Relaxed structures: Ag14InSn

One point defect at a time was put into Ag14InSn: Ag vacancy (site 1 of 5); In-on-Ag antisite (site 2 of 5). The perfect cell has 32 atoms. Its lattice was held, and the atoms relaxed.

Ag14InSn (P4/mmm), relaxed in r2SCAN:
{"group": "P4/mmm", "cell": {"a": 5.989, "c": 8.003}, "sites": [["Ag", "1a", 0, 0, 0], ["Ag", "1c", 0.5, 0.5, 0], ["Ag", "2e", 0, 0.5, 0.5], ["Ag", "2f", 0, 0.5, 0], ["Ag", "8r", 0.2492, 0.2492, 0.2439], ["In", "1b", 0, 0, 0.5], ["Sn", "1d", 0.5, 0.5, 0.5]]}

Ag14InSn (P4/mmm), relaxed in PBEsol:
{"group": "P4/mmm", "cell": {"a": 5.912, "c": 7.922}, "sites": [["Ag", "1a", 0, 0, 0], ["Ag", "1c", 0.5, 0.5, 0], ["Ag", "2e", 0, 0.5, 0.5], ["Ag", "2f", 0, 0.5, 0], ["Ag", "8r", 0.2493, 0.2493, 0.2442], ["In", "1b", 0, 0, 0.5], ["Sn", "1d", 0.5, 0.5, 0.5]]}

A neutral Ag vacancy (site 1 of 5) in Ag14InSn (P4/mmm), 32-atom cell, relaxed in r2SCAN:
{"group": "I4/mmm", "cell": {"a": 8.469, "c": 16.006}, "sites": [["Ag", "2b", 0, 0, 0.5], ["Ag", "4c", 0, 0.5, 0], ["Ag", "8f", 0.25, 0.25, 0.25], ["Ag", "8h", 0.2484, 0.2484, 0.5], ["Ag", "16n", 0, 0.2432, 0.118], ["Ag", "16n", 0, 0.2501, 0.3775], ["In", "4e", 0, 0, 0.2484], ["Sn", "4d", 0, 0.5, 0.25]]}

A neutral Ag vacancy (site 1 of 5) in Ag14InSn (P4/mmm), 32-atom cell, relaxed in PBEsol:
{"group": "I4/mmm", "cell": {"a": 8.36, "c": 15.844}, "sites": [["Ag", "2b", 0, 0, 0.5], ["Ag", "4c", 0, 0.5, 0], ["Ag", "8f", 0.25, 0.25, 0.25], ["Ag", "8h", 0.2486, 0.2486, 0.5], ["Ag", "16n", 0, 0.2437, 0.1185], ["Ag", "16n", 0, 0.2503, 0.3775], ["In", "4e", 0, 0, 0.2487], ["Sn", "4d", 0, 0.5, 0.25]]}

A neutral In-on-Ag antisite (site 2 of 5) in Ag14InSn (P4/mmm), 32-atom cell, relaxed in r2SCAN:
{"group": "I4/mmm", "cell": {"a": 8.469, "c": 16.006}, "sites": [["Ag", "2b", 0, 0, 0.5], ["Ag", "4c", 0, 0.5, 0], ["Ag", "8f", 0.25, 0.25, 0.25], ["Ag", "8h", 0.2495, 0.2495, 0.5], ["Ag", "16n", 0, 0.2506, 0.3782], ["Ag", "16n", 0, 0.2534, 0.1235], ["In", "2a", 0, 0, 0], ["In", "4d", 0, 0.5, 0.25], ["Sn", "4e", 0, 0, 0.2507]]}

A neutral In-on-Ag antisite (site 2 of 5) in Ag14InSn (P4/mmm), 32-atom cell, relaxed in PBEsol:
{"group": "I4/mmm", "cell": {"a": 8.36, "c": 15.844}, "sites": [["Ag", "2b", 0, 0, 0.5], ["Ag", "4c", 0, 0.5, 0], ["Ag", "8f", 0.25, 0.25, 0.25], ["Ag", "8h", 0.2495, 0.2495, 0.5], ["Ag", "16n", 0, 0.2505, 0.378], ["Ag", "16n", 0, 0.2532, 0.1235], ["In", "2a", 0, 0, 0], ["In", "4d", 0, 0.5, 0.25], ["Sn", "4e", 0, 0, 0.2509]]}
